Relaxed structures: Sc2Hf3NbN6

In Sc2Hf3NbN6, one N atom in 18 (site 1 of 2) was replaced by C, P or S. All runs used one cell of 36 atoms, in which the atoms and the lattice relaxed.

Sc2Hf3NbN6 (C2/m), relaxed in r2SCAN:
{"group": "C2/m", "cell": {"a": 5.512, "b": 9.563, "c": 5.485, "beta": 109.64}, "sites": [["Hf", "2c", 0, 0, 0.5], ["Hf", "4h", 0, 0.333, 0.5], ["N", "4i", 0.2464, 0, 0.2593], ["N", "8j", 0.2459, 0.1696, 0.7466], ["Nb", "2b", 0, 0.5, 0], ["Sc", "4g", 0, 0.1664, 0]]}

Sc2Hf3NbN6 (C2/m), relaxed in PBEsol:
{"group": "C2/m", "cell": {"a": 5.474, "b": 9.498, "c": 5.448, "beta": 109.61}, "sites": [["Hf", "2c", 0, 0, 0.5], ["Hf", "4h", 0, 0.3326, 0.5], ["N", "4i", 0.2476, 0, 0.2565], ["N", "8j", 0.2477, 0.1686, 0.7492], ["Nb", "2b", 0, 0.5, 0], ["Sc", "4g", 0, 0.1664, 0]]}

Sc2Hf3NbN6 (C2/m), relaxed in HSE06:
{"group": "C2/m", "cell": {"a": 5.503, "b": 9.546, "c": 5.467, "beta": 109.71}, "sites": [["Hf", "2c", 0, 0, 0.5], ["Hf", "4h", 0, 0.3333, 0.5], ["N", "4i", 0.2447, 0, 0.2588], ["N", "8j", 0.246, 0.1701, 0.7478], ["Nb", "2b", 0, 0.5, 0], ["Sc", "4g", 0, 0.1662, 0]]}

C substituting for N (site 1 of 2) in Sc2Hf3NbN6 (C2/m), 1 in 18, relaxed in r2SCAN:
36
Lattice="-0.9154 -4.787 -5.1759 -0.9154 4.787 -5.1759 7.3628 0 -5.1802" pbc="T T T"
Hf 4.654 0 -12.974
N 5.501 -1.63 -11.661
N 2.777 0 -11.694
N 5.501 1.63 -11.661
Sc 6.445 -3.191 -10.358
Sc 3.698 -1.589 -10.366
Nb 6.434 0 -10.398
Sc 3.698 1.589 -10.366
Sc 6.445 3.191 -10.358
Nb 0.893 0 -10.287
N 4.605 -3.153 -9.048
N 1.867 -1.627 -9.041
C -0.912 0 -9.05
N 4.578 0 -9.015
N 1.867 1.627 -9.041
N 4.605 3.153 -9.048
Hf 2.773 -3.19 -7.777
Hf -0.001 -1.587 -7.757
Hf 5.526 -1.61 -7.767
Hf 2.749 0 -7.773
Hf -0.001 1.587 -7.757
Hf 5.526 1.61 -7.767
Hf 2.773 3.19 -7.777
N 0.926 -3.182 -6.482
N 3.675 -1.615 -6.489
N 0.972 0 -6.496
N 6.463 0 -6.539
N 3.675 1.615 -6.489
N 0.926 3.182 -6.482
Sc 1.845 -1.603 -5.173
Nb 4.603 0 -5.152
Sc 1.845 1.603 -5.173
N 0.014 -1.59 -3.864
N 0.014 1.59 -3.864
N 2.726 0 -3.832
Hf 0.933 0 -2.576

C substituting for N (site 1 of 2) in Sc2Hf3NbN6 (C2/m), 1 in 18, relaxed in PBEsol:
36
Lattice="-0.9101 -4.7537 -5.1422 -0.9101 4.7537 -5.1422 7.3117 0 -5.1449" pbc="T T T"
Hf 4.61 0 -12.886
N 5.47 -1.603 -11.572
N 2.755 0 -11.607
N 5.47 1.603 -11.572
Sc 3.667 -1.579 -10.295
Nb 6.392 0 -10.303
Sc 3.667 1.579 -10.295
Nb 0.891 0 -10.238
N 4.569 -3.144 -9
N 1.846 -1.604 -8.994
C -0.902 0 -8.996
N 4.553 0 -8.968
N 1.846 1.604 -8.994
N 4.569 3.144 -9
Hf 2.751 -3.164 -7.72
Hf 0 -1.585 -7.71
Hf 5.487 -1.6 -7.716
Hf 2.739 0 -7.717
Hf 0 1.585 -7.71
Hf 5.487 1.6 -7.716
Hf 2.751 3.164 -7.72
N 6.409 0 -6.477
N 0.921 -3.164 -6.426
N 3.651 -1.599 -6.433
N 0.948 0 -6.445
N 3.651 1.599 -6.433
N 0.921 3.164 -6.426
Sc -0.912 -3.167 -5.146
Sc 1.831 -1.589 -5.139
Nb 4.569 0 -5.129
Sc 1.831 1.589 -5.139
Sc -0.912 3.167 -5.146
N 0.01 -1.58 -3.851
N 0.01 1.58 -3.851
N 2.72 0 -3.822
Hf 0.923 0 -2.562

C substituting for N (site 1 of 2) in Sc2Hf3NbN6 (C2/m), 1 in 18, relaxed in HSE06:
36
Lattice="-0.9119 -4.7806 -5.1563 -0.9119 4.7806 -5.1563 7.3486 0 -5.1632" pbc="T T T"
Hf 4.65 0 -12.925
N 5.492 -1.639 -11.609
N 2.775 0 -11.64
N 5.492 1.639 -11.609
Nb 6.412 0 -10.407
Sc 6.43 -3.193 -10.32
Sc 3.697 -1.581 -10.329
Sc 3.697 1.581 -10.329
Sc 6.43 3.193 -10.32
Nb 0.899 0 -10.243
N 4.602 -3.137 -9.024
N 1.871 -1.633 -9.014
C -0.905 0 -9.025
N 4.566 0 -8.984
N 1.871 1.633 -9.014
N 4.602 3.137 -9.024
Hf 2.772 -3.194 -7.762
Hf 2.727 0 -7.757
Hf 2.772 3.194 -7.762
Hf -0.001 -1.579 -7.719
Hf 5.516 -1.611 -7.738
Hf -0.001 1.579 -7.719
Hf 5.516 1.611 -7.738
N 0.921 -3.171 -6.455
N 3.67 -1.602 -6.458
N 0.982 0 -6.467
N 6.457 0 -6.516
N 3.67 1.602 -6.458
N 0.921 3.171 -6.455
Sc 1.845 -1.605 -5.154
Sc 1.845 1.605 -5.154
Nb 4.605 0 -5.089
N 0.013 -1.575 -3.857
N 0.013 1.575 -3.857
N 2.705 0 -3.82
Hf 0.944 0 -2.558

P substituting for N (site 1 of 2) in Sc2Hf3NbN6 (C2/m), 1 in 18, relaxed in r2SCAN:
36
Lattice="-0.9229 -4.823 -5.2229 -0.9229 4.823 -5.2229 7.4362 0 -5.2296" pbc="T T T"
Hf 4.569 0 -13.007
N 5.535 -1.622 -11.795
N 2.846 0 -11.799
N 5.535 1.622 -11.795
Nb 1.056 0 -10.552
Sc 6.42 -3.083 -10.5
Sc 6.42 3.083 -10.5
Sc 3.71 -1.606 -10.442
Sc 3.71 1.606 -10.442
P -0.911 0 -9.206
N 4.642 -3.163 -9.133
N 1.907 -1.642 -9.111
N 4.618 0 -9.084
N 1.907 1.642 -9.111
N 4.642 3.163 -9.133
Hf 2.81 -3.214 -7.846
Hf 0.064 -1.689 -7.752
Hf 5.573 -1.607 -7.845
Hf 2.786 0 -7.82
Hf 5.573 1.607 -7.845
Hf 0.064 1.689 -7.752
Hf 2.81 3.214 -7.846
N 3.71 -1.63 -6.556
N 0.998 0 -6.558
N 6.519 0 -6.609
N 3.71 1.63 -6.556
N 0.956 -3.203 -6.54
N 0.956 3.203 -6.54
Sc 1.874 -1.603 -5.207
Nb -0.905 0 -5.246
Nb 4.643 0 -5.228
Sc 1.874 1.603 -5.207
N 0.021 -1.598 -3.878
N 2.754 0 -3.861
N 0.021 1.598 -3.878
Hf 0.929 0 -2.597

P substituting for N (site 1 of 2) in Sc2Hf3NbN6 (C2/m), 1 in 18, relaxed in PBEsol:
36
Lattice="-0.9161 -4.7882 -5.1873 -0.9161 4.7882 -5.1873 7.3856 0 -5.1947" pbc="T T T"
Hf 4.531 0 -12.917
N 5.508 -1.595 -11.705
N 2.819 0 -11.706
N 5.508 1.595 -11.705
Nb 1.058 0 -10.476
Sc 6.377 -3.064 -10.433
Sc 3.688 -1.594 -10.371
Sc 3.688 1.594 -10.371
Sc 6.377 3.064 -10.433
N 4.607 -3.156 -9.087
N 1.888 -1.621 -9.063
P -0.906 0 -9.145
N 1.888 1.621 -9.063
N 4.607 3.156 -9.087
N 4.597 0 -9.038
Hf 2.791 -3.184 -7.789
Hf 5.535 -1.6 -7.793
Hf 2.769 0 -7.767
Hf 5.535 1.6 -7.793
Hf 2.791 3.184 -7.789
Hf 0.066 -1.684 -7.703
Hf 0.066 1.684 -7.703
N 0.955 -3.193 -6.478
N 3.689 -1.612 -6.497
N 0.974 0 -6.5
N 6.467 0 -6.545
N 3.689 1.612 -6.497
N 0.955 3.193 -6.478
Sc 1.861 -1.592 -5.172
Nb -0.901 0 -5.201
Nb 4.613 0 -5.206
Sc 1.861 1.592 -5.172
N 0.016 -1.583 -3.868
N 0.016 1.583 -3.868
N 2.75 0 -3.848
Hf 0.92 0 -2.578

P substituting for N (site 1 of 2) in Sc2Hf3NbN6 (C2/m), 1 in 18, relaxed in HSE06:
36
Lattice="-0.9191 -4.815 -5.2041 -0.9191 4.815 -5.2041 7.4245 0 -5.214" pbc="T T T"
Hf 4.562 0 -12.966
N 2.856 0 -11.75
N 5.528 -1.626 -11.748
N 5.528 1.626 -11.748
Sc 6.408 -3.082 -10.465
Nb 1.056 0 -10.536
Sc 6.408 3.082 -10.465
Sc 3.707 -1.603 -10.406
Sc 3.707 1.603 -10.406
P -0.902 0 -9.178
N 4.64 -3.15 -9.108
N 1.908 -1.64 -9.087
N 4.605 0 -9.054
N 1.908 1.64 -9.087
N 4.64 3.15 -9.108
Hf 2.808 -3.215 -7.817
Hf 5.566 -1.604 -7.82
Hf 2.778 0 -7.795
Hf 5.566 1.604 -7.82
Hf 2.808 3.215 -7.817
Hf 0.066 -1.685 -7.717
Hf 0.066 1.685 -7.717
N 6.516 0 -6.585
N 0.953 -3.194 -6.509
N 3.704 -1.626 -6.528
N 1.009 0 -6.533
N 3.704 1.626 -6.528
N 0.953 3.194 -6.509
Sc 1.871 -1.601 -5.187
Nb -0.899 0 -5.239
Nb 4.645 0 -5.197
Sc 1.871 1.601 -5.187
N 0.023 -1.599 -3.872
N 2.742 0 -3.855
N 0.023 1.599 -3.872
Hf 0.933 0 -2.585

S substituting for N (site 1 of 2) in Sc2Hf3NbN6 (C2/m), 1 in 18, relaxed in r2SCAN:
36
Lattice="-0.9239 -4.8135 -5.2248 -0.9239 4.8135 -5.2248 7.4349 0 -5.2298" pbc="T T T"
Hf 4.529 0 -12.983
N 5.536 -1.611 -11.811
N 2.866 0 -11.784
N 5.536 1.611 -11.811
Nb 1.064 0 -10.654
Sc 6.4 -3.067 -10.502
Sc 6.4 3.067 -10.502
Sc 3.703 -1.614 -10.436
Sc 3.703 1.614 -10.436
S -0.894 0 -9.196
N 4.652 -3.175 -9.133
N 1.883 -1.621 -9.12
N 4.616 0 -9.092
N 1.883 1.621 -9.12
N 4.652 3.175 -9.133
Hf 2.809 -3.213 -7.832
Hf 5.57 -1.591 -7.834
Hf 2.784 0 -7.805
Hf 5.57 1.591 -7.834
Hf 2.809 3.213 -7.832
Hf 0.081 -1.716 -7.721
Hf 0.081 1.716 -7.721
N 3.698 -1.643 -6.564
N 0.993 0 -6.569
N 6.549 0 -6.585
N 3.698 1.643 -6.564
N 0.943 -3.202 -6.532
N 0.943 3.202 -6.532
Nb -0.888 0 -5.27
Nb 4.658 0 -5.305
Sc 1.874 -1.595 -5.201
Sc 1.874 1.595 -5.201
N 0.019 -1.618 -3.878
N 2.762 0 -3.871
N 0.019 1.618 -3.878
Hf 0.909 0 -2.598

S substituting for N (site 1 of 2) in Sc2Hf3NbN6 (C2/m), 1 in 18, relaxed in PBEsol:
36
Lattice="-0.9152 -4.7796 -5.1884 -0.9152 4.7796 -5.1884 7.3811 0 -5.1962" pbc="T T T"
Hf 4.497 0 -12.899
N 5.508 -1.588 -11.718
N 2.83 0 -11.695
N 5.508 1.588 -11.718
Nb 1.064 0 -10.555
Sc 6.362 -3.055 -10.437
Sc 3.686 -1.598 -10.368
Sc 3.686 1.598 -10.368
Sc 6.362 3.055 -10.437
N 4.617 -3.16 -9.088
N 1.868 -1.602 -9.071
S -0.888 0 -9.129
N 1.868 1.602 -9.071
N 4.617 3.16 -9.088
N 4.592 0 -9.044
Hf 2.791 -3.182 -7.785
Hf 5.533 -1.588 -7.789
Hf 2.762 0 -7.761
Hf 5.533 1.588 -7.789
Hf 2.791 3.182 -7.785
Hf 0.078 -1.709 -7.676
Hf 0.078 1.709 -7.676
N 0.948 -3.193 -6.472
N 3.682 -1.616 -6.504
N 0.97 0 -6.511
N 6.484 0 -6.528
N 3.682 1.616 -6.504
N 0.948 3.193 -6.472
Sc 1.862 -1.585 -5.169
Nb -0.888 0 -5.219
Nb 4.623 0 -5.244
Sc 1.862 1.585 -5.169
N 0.015 -1.599 -3.869
N 2.752 0 -3.853
N 0.015 1.599 -3.869
Hf 0.906 0 -2.581

S substituting for N (site 1 of 2) in Sc2Hf3NbN6 (C2/m), 1 in 18, relaxed in HSE06:
36
Lattice="-0.921 -4.8043 -5.2069 -0.921 4.8043 -5.2069 7.4228 0 -5.2139" pbc="T T T"
Hf 4.526 0 -12.94
N 5.526 -1.615 -11.766
N 5.526 1.615 -11.766
N 2.869 0 -11.741
Nb 1.066 0 -10.623
Sc 6.386 -3.061 -10.466
Sc 6.386 3.061 -10.466
Sc 3.696 -1.609 -10.401
Sc 3.696 1.609 -10.401
S -0.887 0 -9.171
N 4.649 -3.167 -9.11
N 1.882 -1.62 -9.099
N 4.604 0 -9.069
N 1.882 1.62 -9.099
N 4.649 3.167 -9.11
Hf 2.806 -3.21 -7.801
Hf 5.561 -1.583 -7.804
Hf 2.778 0 -7.778
Hf 5.561 1.583 -7.804
Hf 2.806 3.21 -7.801
Hf 0.081 -1.709 -7.689
Hf 0.081 1.709 -7.689
N 6.552 0 -6.558
N 0.942 -3.195 -6.503
N 3.689 -1.645 -6.537
N 1.004 0 -6.543
N 3.689 1.645 -6.537
N 0.942 3.195 -6.503
Nb -0.88 0 -5.264
Nb 4.658 0 -5.307
Sc 1.872 -1.591 -5.182
Sc 1.872 1.591 -5.182
N 0.022 -1.621 -3.873
N 2.752 0 -3.862
N 0.022 1.621 -3.873
Hf 0.901 0 -2.588
